Relaxed structures: AgSbO3

In AgSbO3, one Sb atom in 6 was replaced by As or Bi. All runs used one cell of 30 atoms, in which the atoms and the lattice relaxed.

AgSbO3 (C2/m), relaxed in HSE06:
{"group": "C2/m", "cell": {"a": 5.397, "b": 9.182, "c": 6.277, "beta": 113.27}, "sites": [["Ag", "4i", 0.2081, 0, 0.4056], ["O", "4i", 0.1988, 0.5, 0.1941], ["O", "8j", 0.2204, 0.31, 0.8113], ["Sb", "4g", 0, 0.3305, 0]]}

As substituting for Sb in AgSbO3 (C2/m), 1 in 6, relaxed in HSE06:
{"group": "C2", "cell": {"a": 11.548, "b": 9.058, "c": 9.693, "beta": 124.51}, "sites": [["Ag", "4c", 0.0377, 0.8371, 0.1694], ["Ag", "4c", 0.1288, 0.328, 0.1645], ["Ag", "4c", 0.206, 0.3362, 0.5038], ["As", "2b", 0, 0.0029, 0.5], ["O", "4c", 0.0082, 0.016, 0.6951], ["O", "4c", 0.0112, 0.6468, 0.7114], ["O", "4c", 0.0336, 0.3324, 0.76], ["O", "4c", 0.1272, 0.8471, 0.5695], ["O", "4c", 0.1443, 0.1371, 0.6082], ["O", "4c", 0.1581, 0.531, 0.6243], ["O", "4c", 0.1717, 0.1389, 0.0346], ["O", "4c", 0.1786, 0.5195, 0.0462], ["O", "4c", 0.2044, 0.8298, 0.105], ["Sb", "2b", 0, 0.6727, 0.5], ["Sb", "4c", 0.1629, 0.1593, 0.8239], ["Sb", "4c", 0.1668, 0.5029, 0.8337]]}

As substituting for Sb in AgSbO3 (C2/m), 1 in 6, relaxed in PBEsol:
{"group": "C2", "cell": {"a": 11.298, "b": 9.132, "c": 9.587, "beta": 123.6}, "sites": [["Ag", "4c", 0.0409, 0.838, 0.1726], ["Ag", "4c", 0.1261, 0.3276, 0.1618], ["Ag", "4c", 0.2083, 0.3346, 0.5057], ["As", "2b", 0, 0.0032, 0.5], ["O", "4c", 0.0052, 0.0158, 0.6969], ["O", "4c", 0.0083, 0.6478, 0.7134], ["O", "4c", 0.0295, 0.3326, 0.7564], ["O", "4c", 0.1313, 0.8469, 0.572], ["O", "4c", 0.1478, 0.138, 0.6067], ["O", "4c", 0.1613, 0.5296, 0.6223], ["O", "4c", 0.1682, 0.1398, 0.0365], ["O", "4c", 0.1752, 0.5189, 0.0479], ["O", "4c", 0.1997, 0.83, 0.1], ["Sb", "2b", 0, 0.6723, 0.5], ["Sb", "4c", 0.1632, 0.1595, 0.8244], ["Sb", "4c", 0.1669, 0.5031, 0.8337]]}

As substituting for Sb in AgSbO3 (C2/m), 1 in 6, relaxed in r2SCAN:
{"group": "C2", "cell": {"a": 11.424, "b": 9.074, "c": 9.697, "beta": 124.57}, "sites": [["Ag", "4c", 0.0394, 0.8379, 0.1701], ["Ag", "4c", 0.1261, 0.3273, 0.1634], ["Ag", "4c", 0.2095, 0.3356, 0.5058], ["As", "2b", 0, 0.0032, 0.5], ["O", "4c", 0.0056, 0.0159, 0.6941], ["O", "4c", 0.0087, 0.6474, 0.7105], ["O", "4c", 0.0309, 0.3325, 0.7556], ["O", "4c", 0.13, 0.847, 0.5733], ["O", "4c", 0.1469, 0.1377, 0.6092], ["O", "4c", 0.1609, 0.5305, 0.6254], ["O", "4c", 0.1688, 0.1393, 0.0333], ["O", "4c", 0.176, 0.5189, 0.0452], ["O", "4c", 0.2014, 0.8298, 0.1003], ["Sb", "2b", 0, 0.6723, 0.5], ["Sb", "4c", 0.163, 0.1592, 0.824], ["Sb", "4c", 0.1669, 0.5031, 0.8338]]}

As substituting for Sb in AgSbO3 (C2/m), 1 in 6, relaxed in r2SCAN+D4:
{"group": "C2", "cell": {"a": 11.334, "b": 9.048, "c": 9.692, "beta": 124.65}, "sites": [["Ag", "4c", 0.0389, 0.8383, 0.1699], ["Ag", "4c", 0.126, 0.3269, 0.1632], ["Ag", "4c", 0.21, 0.3356, 0.5065], ["As", "2b", 0, 0.0033, 0.5], ["O", "4c", 0.0041, 0.0161, 0.6929], ["O", "4c", 0.0071, 0.6472, 0.7093], ["O", "4c", 0.0299, 0.3325, 0.7539], ["O", "4c", 0.131, 0.8471, 0.5749], ["O", "4c", 0.1483, 0.1377, 0.6101], ["O", "4c", 0.1626, 0.5308, 0.6268], ["O", "4c", 0.1673, 0.139, 0.032], ["O", "4c", 0.1745, 0.519, 0.0442], ["O", "4c", 0.2003, 0.8298, 0.0985], ["Sb", "2b", 0, 0.6721, 0.5], ["Sb", "4c", 0.1631, 0.159, 0.8239], ["Sb", "4c", 0.1668, 0.5033, 0.8339]]}

Bi substituting for Sb in AgSbO3 (C2/m), 1 in 6, relaxed in HSE06:
{"group": "C2", "cell": {"a": 11.51, "b": 9.265, "c": 9.821, "beta": 123.84}, "sites": [["Ag", "4c", 0.0374, 0.8307, 0.1709], ["Ag", "4c", 0.1294, 0.3364, 0.1623], ["Ag", "4c", 0.2032, 0.3326, 0.5031], ["Bi", "2b", 0, 0.0034, 0.5], ["O", "4c", 0.0096, 0.6409, 0.7083], ["O", "4c", 0.0116, 0.028, 0.7196], ["O", "4c", 0.0366, 0.3339, 0.7682], ["O", "4c", 0.1347, 0.8238, 0.5687], ["O", "4c", 0.1553, 0.5185, 0.6236], ["O", "4c", 0.165, 0.1479, 0.6343], ["O", "4c", 0.1757, 0.5256, 0.0405], ["O", "4c", 0.1802, 0.1458, 0.0479], ["O", "4c", 0.2006, 0.8356, 0.0943], ["Sb", "2b", 0, 0.6588, 0.5], ["Sb", "4c", 0.1665, 0.5027, 0.833], ["Sb", "4c", 0.1691, 0.1665, 0.8391]]}

Bi substituting for Sb in AgSbO3 (C2/m), 1 in 6, relaxed in PBEsol:
{"group": "C2", "cell": {"a": 11.099, "b": 9.374, "c": 9.847, "beta": 123.78}, "sites": [["Ag", "4c", 0.037, 0.8319, 0.1764], ["Ag", "4c", 0.1294, 0.3358, 0.1566], ["Ag", "4c", 0.2048, 0.3324, 0.5099], ["Bi", "2b", 0, 0.0032, 0.5], ["O", "4c", 0.0025, 0.6413, 0.7055], ["O", "4c", 0.0052, 0.0277, 0.7189], ["O", "4c", 0.0284, 0.3339, 0.7617], ["O", "4c", 0.1442, 0.8219, 0.577], ["O", "4c", 0.1613, 0.517, 0.6263], ["O", "4c", 0.1686, 0.5252, 0.0378], ["O", "4c", 0.1724, 0.1503, 0.6378], ["O", "4c", 0.1746, 0.1466, 0.0459], ["O", "4c", 0.1929, 0.836, 0.0875], ["Sb", "2b", 0, 0.6583, 0.5], ["Sb", "4c", 0.1659, 0.5026, 0.8331], ["Sb", "4c", 0.1693, 0.1667, 0.8393]]}

Bi substituting for Sb in AgSbO3 (C2/m), 1 in 6, relaxed in r2SCAN:
{"group": "C2", "cell": {"a": 11.326, "b": 9.294, "c": 9.874, "beta": 124.18}, "sites": [["Ag", "4c", 0.0403, 0.8304, 0.1744], ["Ag", "4c", 0.1276, 0.3369, 0.1594], ["Ag", "4c", 0.2047, 0.3325, 0.5052], ["Bi", "2b", 0, 0.0036, 0.5], ["O", "4c", 0.0053, 0.6408, 0.7053], ["O", "4c", 0.008, 0.0278, 0.7185], ["O", "4c", 0.0326, 0.3338, 0.7633], ["O", "4c", 0.1396, 0.8225, 0.5749], ["O", "4c", 0.1589, 0.5176, 0.6262], ["O", "4c", 0.1701, 0.1492, 0.6381], ["O", "4c", 0.1712, 0.5259, 0.0373], ["O", "4c", 0.1769, 0.1464, 0.0459], ["O", "4c", 0.1966, 0.836, 0.0886], ["Sb", "2b", 0, 0.6582, 0.5], ["Sb", "4c", 0.1663, 0.5029, 0.833], ["Sb", "4c", 0.1694, 0.1665, 0.8396]]}

Bi substituting for Sb in AgSbO3 (C2/m), 1 in 6, relaxed in r2SCAN+D4:
{"group": "C2", "cell": {"a": 11.218, "b": 9.269, "c": 9.883, "beta": 124.36}, "sites": [["Ag", "4c", 0.0406, 0.8302, 0.1753], ["Ag", "4c", 0.1278, 0.3372, 0.1588], ["Ag", "4c", 0.2042, 0.3324, 0.5054], ["Bi", "2b", 0, 0.0039, 0.5], ["O", "4c", 0.0034, 0.6406, 0.7036], ["O", "4c", 0.0061, 0.028, 0.7168], ["O", "4c", 0.0312, 0.3338, 0.7612], ["O", "4c", 0.1411, 0.8226, 0.577], ["O", "4c", 0.1607, 0.5178, 0.6278], ["O", "4c", 0.1692, 0.5262, 0.0355], ["O", "4c", 0.1723, 0.1488, 0.6401], ["O", "4c", 0.175, 0.1462, 0.0443], ["O", "4c", 0.1951, 0.836, 0.0865], ["Sb", "2b", 0, 0.6581, 0.5], ["Sb", "4c", 0.1663, 0.5031, 0.8329], ["Sb", "4c", 0.1694, 0.1663, 0.8397]]}
